Relaxed structures from a DFT study of interstitial Mo in SiC (F-43m)

They can include metastable forms and reference structures, such as a clean host or a free molecule. Learned potentials proposed many of the starting structures, and made any amorphous part.

A periodic cell (C36MoSi36, charge +3, atomic moments summing to 0.8 μB), relaxed in DD-RSH-CAM:
73
Lattice="0 -4.3567 8.7134 8.7134 0 4.3567 -4.3567 8.7134 0" pbc="T T T"
C 1.078 1.065 1.079
C -1.109 3.245 1.079
Si 2.189 -0.008 2.146
Si -0.005 2.171 2.143
Si -2.184 4.378 2.119
Si 0.002 6.529 2.162
C 1.13 -1.147 3.204
C -1.126 1.056 3.214
C 1.067 3.241 3.244
C -1.1 5.43 3.232
C 3.258 5.432 3.25
C 3.245 1.065 3.26
C 1.081 7.609 3.253
Si 0.07 -0.16 4.261
Si 4.341 -0.028 4.334
Si 2.165 2.177 4.313
Si 0.03 4.389 4.298
Si 4.324 4.362 4.349
Si -2.162 6.499 4.343
Si 2.171 6.525 4.334
Si 6.526 2.138 4.366
C 3.264 -1.12 5.429
C 5.415 1.065 5.433
Mo -1.099 1.5 5.431
C 3.206 3.273 5.399
C -1.102 3.406 5.426
C -3.282 5.446 5.423
C 1.088 5.438 5.434
C 5.439 5.446 5.402
C 3.259 7.608 5.42
C 1.118 1.058 5.453
Si 4.254 2.165 6.43
Si -0.003 -2.2 6.542
Si 2.201 -0.072 6.544
Si 6.491 -0.066 6.484
Si 2.197 4.39 6.518
Si -0.01 6.507 6.518
Si 4.348 6.516 6.491
Si -2.221 4.396 6.562
Si 0.418 2.034 6.944
C 5.301 3.353 7.477
C 1.089 -1.124 7.622
C 5.426 -1.117 7.608
C 3.257 1.074 7.615
C -3.26 3.256 7.618
C -1.083 5.433 7.626
C 3.262 5.472 7.609
C -1.066 1.064 7.654
C 1.22 3.355 7.747
Si 6.103 2.031 8.282
Si 2.174 -2.208 8.716
Si 6.507 -2.19 8.695
Si 0.028 -0.059 8.74
Si 4.317 -0.068 8.685
Si -2.182 2.198 8.718
Si -0.001 4.38 8.747
Si 4.317 4.389 8.707
Si 2.262 2.168 8.8
C 5.445 -3.261 9.818
C 3.253 -1.115 9.8
C 7.614 -1.093 9.797
C 1.097 1.073 9.799
C 5.397 1.064 9.775
C -1.078 3.26 9.787
C 3.303 3.28 9.832
Si 4.325 -2.211 10.888
Si 2.178 -0.02 10.885
Si 4.349 2.187 10.913
Si 2.171 4.353 10.901
Si 6.448 -0.153 10.969
C 7.615 -3.276 11.977
C 5.387 -1.144 12.022
Si 4.347 4.345 13.061

A periodic cell (C36MoSi36, charge +2), relaxed in DD-RSH-CAM:
73
Lattice="0 -4.3567 8.7134 8.7134 0 4.3567 -4.3567 8.7134 0" pbc="T T T"
C 1.076 1.064 1.076
C -1.105 3.253 1.076
Si 2.189 0 2.147
Si -0.014 2.169 2.143
Si -2.181 4.384 2.12
Si 2.175 4.334 2.174
Si 0.002 6.527 2.166
C 1.131 -1.142 3.206
C -1.146 1.064 3.176
C 1.068 3.237 3.245
C -1.095 5.427 3.239
C 3.245 1.071 3.26
C 3.257 5.432 3.25
C 1.081 7.611 3.254
Si 0.075 -0.146 4.257
Si 4.339 -0.024 4.334
Si 2.17 2.18 4.326
Si 0.012 4.355 4.318
Si -2.161 6.498 4.347
Si 2.168 6.52 4.334
Si 6.528 2.143 4.366
Si 4.328 4.37 4.353
C 3.268 -1.121 5.43
C 5.412 1.067 5.426
Mo -1.094 1.329 5.434
C -1.1 3.328 5.428
C 3.218 3.283 5.406
C -3.277 5.439 5.427
C 1.083 5.432 5.431
C 5.442 5.454 5.404
C 3.254 7.604 5.415
C 1.158 1.072 5.471
Si 4.266 2.166 6.444
Si 0.001 -2.2 6.541
Si 2.199 -0.061 6.542
Si 6.492 -0.057 6.485
Si -2.201 4.362 6.543
Si 2.198 4.395 6.519
Si -0.009 6.504 6.519
Si 4.347 6.522 6.492
Si 0.366 2.089 6.889
C 5.313 3.362 7.487
C 1.092 -1.122 7.623
C 5.422 -1.116 7.605
C 3.257 1.074 7.613
C -3.262 3.251 7.615
C -1.088 5.428 7.621
C 3.261 5.476 7.609
C -1.046 1.083 7.691
C 1.208 3.363 7.736
Si 6.154 2.083 8.331
Si 2.171 -2.209 8.711
Si 6.507 -2.184 8.697
Si 4.317 -0.055 8.685
Si 0.027 -0.046 8.735
Si -2.172 2.201 8.719
Si -0.002 4.387 8.746
Si 4.315 4.394 8.708
Si 2.249 2.166 8.785
C 5.441 -3.257 9.818
C 3.247 -1.116 9.795
C 7.616 -1.115 9.8
C 1.1 1.074 9.805
C 5.36 1.073 9.756
C -1.077 3.271 9.794
C 3.29 3.285 9.825
Si 4.322 -2.203 10.886
Si 4.345 2.184 10.899
Si 2.167 4.357 10.898
Si 6.445 -0.139 10.974
C 7.616 -3.277 11.978
C 5.387 -1.137 12.023
Si 4.348 4.34 13.057

A periodic cell (C36MoSi36, charge +1, atomic moments summing to 0.8 μB), relaxed in DD-RSH-CAM:
73
Lattice="0 -4.3567 8.7134 8.7134 0 4.3567 -4.3567 8.7134 0" pbc="T T T"
C 1.091 1.081 1.079
C -1.09 3.266 1.083
Si 2.204 0.006 2.142
Si -2.172 4.398 2.125
Si 0.001 2.18 2.16
Si 2.184 4.35 2.183
Si 0.013 6.539 2.171
C 1.161 -1.162 3.187
C -1.128 1.101 3.191
C -1.077 5.439 3.243
C 3.251 1.075 3.263
C 1.086 3.254 3.255
C 3.264 5.447 3.264
C 1.087 7.625 3.264
Si 0.135 -0.157 4.23
Si 4.347 -0.011 4.347
Si 2.176 2.18 4.338
Si 0.008 4.353 4.333
Si 2.173 6.536 4.347
Si 6.539 2.141 4.39
Si 4.321 4.372 4.372
Si -2.143 6.501 4.357
C 3.273 -1.104 5.443
Mo -1.096 1.125 5.442
C 5.419 1.074 5.444
C -1.107 3.309 5.412
C 3.231 3.28 5.43
C -3.263 5.445 5.441
C 1.086 5.446 5.436
C 5.442 5.459 5.407
C 3.261 7.62 5.434
C 1.164 1.083 5.467
Si 2.197 -0.023 6.549
Si 6.508 -0.018 6.518
Si 4.301 2.176 6.488
Si -2.178 4.357 6.533
Si 2.197 4.4 6.524
Si 0.004 6.528 6.533
Si 4.348 6.521 6.493
Si 0.013 -2.198 6.553
Si 0.217 2.249 6.744
C 5.337 3.377 7.508
C 1.098 -1.101 7.628
C 5.438 -1.095 7.624
C 3.264 1.091 7.623
C -3.257 3.266 7.619
C -1.084 5.445 7.623
C 3.261 5.479 7.613
C -1.05 1.091 7.703
C 1.181 3.363 7.714
Si 6.334 2.304 8.491
Si 2.182 -2.184 8.711
Si 6.516 -2.179 8.71
Si 0.031 -0.015 8.734
Si 4.345 -0.007 8.7
Si -2.172 2.2 8.713
Si 0 4.396 8.743
Si 4.321 4.407 8.715
Si 2.225 2.178 8.759
C 5.442 -3.255 9.822
C 7.625 -1.161 9.819
C 3.264 -1.094 9.802
C 1.109 1.088 9.813
C 5.381 1.113 9.764
C -1.071 3.275 9.792
C 3.281 3.291 9.819
Si 4.322 -2.201 10.889
Si 4.356 2.192 10.898
Si 2.175 4.365 10.903
Si 6.441 -0.169 11.054
C 7.626 -3.276 11.993
C 5.366 -1.16 12.059
Si 4.36 4.347 13.068

A periodic cell (C36MoSi36), relaxed in DD-RSH-CAM:
73
Lattice="0 -4.3567 8.7134 8.7134 0 4.3567 -4.3567 8.7134 0" pbc="T T T"
C 1.094 1.084 1.076
C -1.087 3.267 1.083
Si 2.2 0.004 2.143
Si -2.169 4.387 2.136
Si 0.001 2.177 2.163
Si 2.181 4.354 2.181
Si 0.01 6.541 2.167
C 1.16 -1.165 3.189
C -1.101 1.08 3.173
C -1.072 5.443 3.244
C 3.252 1.074 3.259
C 1.09 3.26 3.256
C 3.259 5.447 3.27
C 1.087 7.625 3.263
Si 0.126 -0.149 4.223
Si 4.347 -0.01 4.348
Si 2.178 2.18 4.342
Si 0.015 4.362 4.34
Si 6.539 2.144 4.388
Si 4.325 4.367 4.372
Si -2.145 6.501 4.358
Si 2.176 6.538 4.35
C 3.274 -1.105 5.442
Mo -1.09 1.095 5.441
C 1.176 1.086 5.45
C 5.424 1.07 5.444
C 3.244 3.278 5.436
C -1.078 3.355 5.437
C -3.266 5.445 5.444
C 1.097 5.457 5.437
C 5.442 5.452 5.415
C 3.266 7.617 5.433
Si 0.006 -2.19 6.547
Si 2.188 -0.012 6.539
Si 6.519 -0.017 6.524
Si 4.317 2.171 6.502
Si -2.174 4.366 6.535
Si 2.198 4.393 6.526
Si 0.005 6.532 6.534
Si 4.35 6.515 6.497
Si 0.158 2.311 6.661
C 5.366 3.348 7.54
C 1.095 -1.096 7.625
C 5.437 -1.097 7.624
C 3.264 1.087 7.622
C -3.261 3.271 7.62
C -1.086 5.455 7.628
C 3.263 5.468 7.614
C -1.073 1.087 7.705
C 1.165 3.348 7.697
Si 6.389 2.309 8.562
Si 2.179 -2.178 8.71
Si 6.518 -2.181 8.712
Si 0.016 -0.004 8.719
Si 4.345 -0.006 8.709
Si -2.173 2.192 8.707
Si 2.212 2.176 8.743
Si -4.352 4.349 8.712
Si -0.001 4.391 8.735
Si 4.328 4.395 8.718
C 5.436 -3.261 9.818
C 7.62 -1.179 9.812
C 3.258 -1.096 9.803
C 1.105 1.09 9.809
C 5.356 1.09 9.796
C -1.075 3.277 9.79
C 3.272 3.287 9.816
Si 4.321 -2.203 10.888
Si 4.353 2.189 10.898
Si 2.174 4.365 10.899
Si 6.412 -0.145 11.034
C 7.624 -3.278 11.994
C 5.368 -1.164 12.055

A periodic cell (C36MoSi36, charge +2, atomic moments summing to 1.6 μB), relaxed in DD-RSH-CAM:
73
Lattice="0 -4.3567 8.7134 8.7134 0 4.3567 -4.3567 8.7134 0" pbc="T T T"
Si -4.348 8.705 0.002
C 1.095 1.085 1.082
C -1.091 3.261 1.086
Si 2.205 0.002 2.14
Si -2.173 4.411 2.112
Si 0.016 2.187 2.162
Si 0.014 6.542 2.171
C 1.164 -1.175 3.183
C -1.095 1.09 3.216
C -1.076 5.439 3.241
C 3.244 1.07 3.269
C 1.091 3.267 3.251
C 3.274 5.449 3.257
C 1.088 7.625 3.266
Si 0.143 -0.158 4.21
Si 2.164 2.184 4.33
Si 0.022 4.37 4.325
Si 2.179 6.539 4.345
Si 4.347 -0.014 4.352
Si 6.54 2.108 4.419
Si 4.315 4.366 4.37
Si -2.141 6.497 4.356
C 3.261 -1.097 5.441
C 1.083 1.079 5.438
C -1.089 3.316 5.422
C 3.222 3.272 5.431
C -3.259 5.438 5.437
C 1.088 5.455 5.433
C 5.44 5.46 5.396
C 3.268 7.621 5.437
Mo -1.219 1.074 5.46
C 5.424 1.06 5.468
Si 2.177 -0.018 6.538
Si 6.519 -0.03 6.527
Si 4.3 2.173 6.491
Si -2.177 4.373 6.543
Si 2.193 4.4 6.522
Si 0.001 6.536 6.531
Si 4.346 6.514 6.49
Si 0.033 -2.216 6.565
Si 0.153 2.322 6.68
C 5.337 3.389 7.492
C 1.101 -1.1 7.63
C 5.442 -1.091 7.63
C 3.247 1.094 7.609
C -3.254 3.273 7.613
C -1.081 5.452 7.625
C 3.258 5.479 7.613
C -1.057 1.078 7.696
C 1.166 3.352 7.699
Si 6.415 2.414 8.473
Si 2.192 -2.179 8.716
Si 6.508 -2.188 8.709
Si 0.043 -0.021 8.743
Si 4.344 0.005 8.693
Si -2.182 2.206 8.713
Si 2.213 2.178 8.748
Si -0.002 4.396 8.742
Si 4.315 4.404 8.713
C 5.378 1.164 9.724
C 5.441 -3.257 9.825
C 7.644 -1.168 9.824
C 3.276 -1.084 9.805
C 1.107 1.091 9.81
C -1.071 3.271 9.787
C 3.271 3.292 9.81
Si 4.318 -2.208 10.889
Si 2.192 0.003 10.891
Si 4.356 2.204 10.889
Si 2.174 4.361 10.903
Si 6.564 -0.298 11.193
C 7.627 -3.282 11.996
C 5.356 -1.197 12.086

A periodic cell (C36MoSi36, charge +3, atomic moments summing to 0.8 μB), relaxed in r2SCAN:
73
Lattice="0 -4.3567 8.7134 8.7134 0 4.3567 -4.3567 8.7134 0" pbc="T T T"
C 1.091 1.081 1.102
C -1.11 3.282 1.088
Si 0.025 2.217 2.138
Si -2.184 4.4 2.143
Si 2.209 0.002 2.157
Si 2.17 4.366 2.19
Si 0.005 6.542 2.183
C -1.106 1.093 3.116
C 1.209 -1.217 3.185
C 3.253 1.077 3.274
C 1.081 3.258 3.279
C -1.063 5.41 3.259
C 3.24 5.453 3.282
C 1.072 7.63 3.284
Si 2.189 2.185 4.336
Si 0.02 4.365 4.348
Si 4.34 -0.002 4.364
Si 8.695 0.01 4.387
Si 6.523 2.163 4.391
Si 4.316 4.369 4.372
Si -2.096 6.454 4.37
Si 2.154 6.54 4.366
Si 0.415 -0.419 4.515
Mo -1.089 1.097 5.032
C 3.227 3.278 5.444
C 5.431 5.455 5.416
C 3.265 -1.1 5.464
C 1.135 1.068 5.472
C 5.412 1.099 5.459
C -1.119 3.316 5.475
C -3.281 5.456 5.462
C 1.072 5.453 5.457
C 3.253 7.623 5.456
Si 6.475 -0.031 6.501
Si 4.3 2.186 6.512
Si 2.172 4.39 6.53
Si 4.34 6.518 6.506
Si 0.009 -2.198 6.611
Si 4.349 -2.18 6.558
Si 2.208 -0.029 6.598
Si -2.212 4.396 6.603
Si 0.08 2.26 6.69
C 5.299 3.415 7.533
C 5.421 -1.068 7.649
C -1.096 1.102 7.633
C 3.26 1.11 7.645
C -1.095 5.458 7.65
C 3.222 5.506 7.619
C 1.088 -1.09 7.663
C -3.289 3.287 7.652
C 1.131 3.324 7.677
Si 2.182 -2.175 8.744
Si 6.489 -2.169 8.715
Si 0.006 0.007 8.736
Si 4.321 0.006 8.721
Si -2.198 2.209 8.725
Si -0.006 4.387 8.745
Si 4.253 4.458 8.727
Si 2.187 2.188 8.754
Si 6.098 2.62 8.86
C 5.433 -3.249 9.826
C 3.261 -1.077 9.824
C 7.631 -1.127 9.836
C 1.085 1.097 9.813
C 5.39 1.133 9.831
C -1.078 3.268 9.795
C 3.25 3.301 9.826
Si 4.325 -2.188 10.899
Si 2.151 4.373 10.921
Si 6.443 -0.065 11.049
Si 4.302 2.223 10.955
C 7.607 -3.267 12.01
C 5.386 -1.129 12.033
